Relaxed structures: Hf3IrCu2Al3

In Hf3IrCu2Al3 at 12 GPa, every Hf atom was replaced by Ti, Mn or Zr. Each began in the structure of Hf3IrCu2Al3, and the atoms and the lattice relaxed at 12 GPa within its symmetry.

Ti3IrCu2Al3 (P-62m), at 12 GPa, relaxed in r2SCAN (VASP):
{"group": "P-62m", "cell": {"a": 6.121, "c": 3.9}, "sites": [["Al", "3g", 0, 0.2526, 0.5], ["Cu", "2d", "1/3", "2/3", 0.5], ["Ir", "1a", 0, 0, 0], ["Ti", "3f", 0, 0.5756, 0]]}

Ti3IrCu2Al3 (P-62m), at 12 GPa, relaxed in PBEsol (GPAW):
{"group": "P-62m", "cell": {"a": 6.115, "c": 3.869}, "sites": [["Al", "3g", 0, 0.2538, 0.5], ["Cu", "2d", "1/3", "2/3", 0.5], ["Ir", "1a", 0, 0, 0], ["Ti", "3f", 0, 0.5765, 0]]}

Mn3IrCu2Al3 (P-62m), at 12 GPa, spin-polarized, relaxed in r2SCAN (VASP):
{"group": "P-62m", "cell": {"a": 6.962, "c": 2.779}, "sites": [["Al", "3g", 0, 0.2975, 0.5], ["Cu", "2d", "1/3", "2/3", 0.5], ["Ir", "1a", 0, 0, 0], ["Mn", "3f", 0, 0.6207, 0]]}

Mn3IrCu2Al3 (P-62m), at 12 GPa, spin-polarized, relaxed in PBEsol (GPAW):
{"group": "P-62m", "cell": {"a": 6.918, "c": 2.703}, "sites": [["Al", "3g", 0, 0.3033, 0.5], ["Cu", "2d", "1/3", "2/3", 0.5], ["Ir", "1a", 0, 0, 0], ["Mn", "3f", 0, 0.6255, 0]]}

Zr3IrCu2Al3 (P-62m), at 12 GPa, relaxed in r2SCAN (VASP):
{"group": "P-62m", "cell": {"a": 6.396, "c": 3.983}, "sites": [["Al", "3g", 0, 0.2459, 0.5], ["Cu", "2d", "1/3", "2/3", 0.5], ["Ir", "1a", 0, 0, 0], ["Zr", "3f", 0, 0.5765, 0]]}

Zr3IrCu2Al3 (P-62m), at 12 GPa, relaxed in PBEsol (GPAW):
{"group": "P-62m", "cell": {"a": 6.364, "c": 3.958}, "sites": [["Al", "3g", 0, 0.2475, 0.5], ["Cu", "2d", "1/3", "2/3", 0.5], ["Ir", "1a", 0, 0, 0], ["Zr", "3f", 0, 0.5767, 0]]}
